Relaxed structures: Si5C4Ge

In Si5C4Ge, every Si atom was replaced by Sn or Pb. Each began in the structure of Si5C4Ge, and the atoms and the lattice relaxed within its symmetry.

Si5C4Ge (Imm2), relaxed in LDA (CP2K):
{"group": "Imm2", "cell": {"a": 3.117, "b": 16.304, "c": 4.554}, "sites": [["C", "4d", 0, 0.1108, 0.9978], ["C", "4d", 0, 0.2931, 0.9939], ["Ge", "2b", 0, 0.5, 0.989], ["Si", "2a", 0, 0, 0.8494], ["Si", "4d", 0, 0.2013, 0.7352], ["Si", "4d", 0, 0.3809, 0.7288]]}

Sn5C4Ge (Imm2), relaxed in r2SCAN (VASP):
{"group": "Imm2", "cell": {"a": 3.695, "b": 18.717, "c": 5.249}, "sites": [["C", "4d", 0, 0.1083, 0.9995], ["C", "4d", 0, 0.2934, 0.0039], ["Ge", "2b", 0, 0.5, 0.0038], ["Sn", "2a", 0, 0, 0.1787], ["Sn", "4d", 0, 0.2002, 0.2646], ["Sn", "4d", 0, 0.3849, 0.2657]]}

Sn5C4Ge (Imm2), relaxed in PBEsol (VASP):
{"group": "Imm2", "cell": {"a": 3.642, "b": 18.729, "c": 5.251}, "sites": [["C", "4d", 0, 0.1088, 0.9991], ["C", "4d", 0, 0.2931, 0.9957], ["Ge", "2b", 0, 0.5, 0.9914], ["Sn", "2a", 0, 0, 0.8309], ["Sn", "4d", 0, 0.2004, 0.7352], ["Sn", "4d", 0, 0.3838, 0.7339]]}

Sn5C4Ge (Imm2), relaxed in LDA (CP2K):
{"group": "Imm2", "cell": {"a": 3.607, "b": 18.388, "c": 5.163}, "sites": [["C", "4d", 0, 0.1083, 0], ["C", "4d", 0, 0.2936, 0.004], ["Ge", "2b", 0, 0.5, 0.0057], ["Sn", "2a", 0, 0, 0.1772], ["Sn", "4d", 0, 0.2003, 0.264], ["Sn", "4d", 0, 0.3847, 0.2656]]}

Pb5C4Ge (Imm2), relaxed in PBEsol (VASP):
{"group": "Imm2", "cell": {"a": 3.799, "b": 19.558, "c": 5.545}, "sites": [["C", "4d", 0, 0.1079, 0.0003], ["C", "4d", 0, 0.2926, 0.0052], ["Ge", "2b", 0, 0.5, 0.0086], ["Pb", "2a", 0, 0, 0.1722], ["Pb", "4d", 0, 0.1998, 0.2654], ["Pb", "4d", 0, 0.384, 0.2638]]}

Pb5C4Ge (Imm2), relaxed in LDA (CP2K):
{"group": "Imm2", "cell": {"a": 3.745, "b": 19.005, "c": 5.364}, "sites": [["C", "4d", 0, 0.1075, 0.9995], ["C", "4d", 0, 0.2935, 0.0042], ["Ge", "2b", 0, 0.5, 0.0041], ["Pb", "2a", 0, 0, 0.1828], ["Pb", "4d", 0, 0.2, 0.2642], ["Pb", "4d", 0, 0.3855, 0.2637]]}
